Relaxed structures: HfCl4

In HfCl4, every Cl atom was replaced by H, F or I. Each began in the structure of HfCl4, and the atoms and the lattice relaxed within its symmetry.

HfCl4 (P2/c), relaxed in PBE+D3(BJ) (GPAW):
{"group": "P2/c", "cell": {"a": 6.323, "b": 7.393, "c": 6.191, "beta": 108.63}, "sites": [["Cl", "4g", 0.2444, 0.1363, 0.0193], ["Cl", "4g", 0.2721, 0.3916, 0.5047], ["Hf", "2f", 0.5, 0.3366, 0.25]]}

HfF4 (P2/c), relaxed in PBE+D3(BJ) (GPAW) (doubtful):
{"group": "P2/c", "cell": {"a": 5.551, "b": 4.973, "c": 4.983, "beta": 115.08}, "sites": [["F", "4g", 0.2807, 0.0639, 0.9613], ["F", "4g", 0.2813, 0.4359, 0.3313], ["Hf", "2f", 0.5, 0.2499, 0.75]]}

HfI4 (P2/c), relaxed in PBE+D3(BJ) (GPAW):
{"group": "P2/c", "cell": {"a": 7.166, "b": 8.356, "c": 7.006, "beta": 108.35}, "sites": [["Hf", "2f", 0.5, 0.3444, 0.25], ["I", "4g", 0.2437, 0.1328, 0.0143], ["I", "4g", 0.263, 0.3857, 0.5078]]}
